KCoZn3F9 (Cc)

The starting structure is that of KBe3ZnF9 (P-6c2), with Zn replaced by Co, and Be replaced by Zn.

Method
VASP relaxed the atoms and the lattice in PBE+U, with PBE PAW potentials (F, K_sv, Co, Zn), a 520 eV cutoff, Gaussian smearing of 0.05 eV, U = 3.32 eV on Co d and 4×4×2 k-points along the computed cell's own vectors. r2SCAN was run once at that geometry, with no U, from the same starting spins. The spins are collinear and spin–orbit coupling is left out, so no moment has an orbital part. An atom's moment is the part within a sphere round it, so the atoms' moments needn't add up to the cell's. In a test, such moments on V to Ni lay typically 0.2 to 0.4 μB from measured ordered moments. In a test, a search of spin orders like the one below ended with antiparallel spins for three in four known antiferromagnets, and with parallel ones for seven in eight ferromagnets.

Computing times, on virtual CPUs of a shared Intel Xeon server
Method | k-points | Work | Runs | Total CPU time
PBE+U (VASP) | 4×4×2 | 1 cell of 28 atoms, relaxed | 10 | 16 h
r2SCAN (VASP) | 4×4×2 | 1 cell of 28 atoms, fixed geometry | 1 | 8.1 h
A total includes any relaxation, mostly from another method's geometry, and further runs for band edges, spin states, other properties or references, whose cells and meshes can differ.

The PBE+U formation energy is against the pure elements, each relaxed by the same method but with no U on Co. It includes the fitted corrections of Wang et al. (2021) that the Materials Project uses: −0.462 eV for each F and −1.638 eV for each Co. In a test on known compounds, such values lay typically 0.05 eV per atom from measured enthalpies, and over 0.18 in one case of ten. It doesn't show whether the crystal is stable against other compounds.

Results
Net spin moment of the 28-atom cell: PBE+U gives 6.00 μB, r2SCAN gives 6.00 μB
Formation energy: PBE+U gives −2.576 eV/atom
Volume: PBE+U gives 18.09 Å³ per atom

In PBE+U the state given has parallel spins, and a gap at the computed k-points. Its spins started with sizes of 4 μB on Co. The crystal was first relaxed from a start with parallel spins, and one other pattern of signs was then tried at that geometry. The first state was taken further. The other had antiparallel spins that cancel, and lay 2 meV per atom of Co above it. So small a difference leaves the true order open. While the symmetry was kept, the lowest of these states had partly filled d levels and no gap. So it was relaxed again with no symmetry, which lets the d orbitals fill otherwise. That lowered it by 66 meV per atom, and gave the structure and values here. The orders weren't compared again. Any distortions of under 0.02 Å were then averaged out. The crystal started in the space group P-6c2 and ended in Cc. That change may belong to this one state at 0 K, and need not be seen in a sample.

Structure
The crystal is monoclinic, Cc (No. 9), with a = 12.360 Å, b = 7.166 Å, c = 11.436 Å, β = 90.5°. These and the sites are of the conventional cell, and the computed one has 28 atoms.

Element | Site | Position | Spin moment in PBE+U (μB) | Spin moment in r2SCAN (μB)
F | 4a | 0.1825, 0.7374, 0.1022 | 0.02 | 0.03
F | 4a | 0.0419, 0.4123, 0.1043 | 0.02 | 0.03
F | 4a | 0.2709, 0.3561, 0.1064 | 0.02 | 0.03
F | 4a | 0.0411, 0.4068, 0.3944 | 0.02 | 0.03
F | 4a | 0.3941, 0.6745, 0.2452 | 0.00 | 0.00
F | 4a | 0.1422, 0.0704, 0.2530 | 0.00 | 0.00
F | 4a | 0.4655, 0.2515, 0.2498 | 0.00 | 0.00
F | 4a | 0.1874, 0.7268, 0.3932 | 0.02 | 0.03
F | 4a | 0.2758, 0.3568, 0.3960 | 0.02 | 0.03
K | 4a | 0.3328, 0.0024, 0.9993 | 0.00 | 0.00
Co | 4a | 0.1664, 0.4966, 0.4994 | 2.80 | 2.77
Zn | 4a | 0.0415, 0.2769, 0.2481 | 0.00 | 0.00
Zn | 4a | 0.3408, 0.4211, 0.2507 | 0.00 | 0.00
Zn | 4a | 0.1195, 0.2007, 0.7493 | 0.00 | 0.00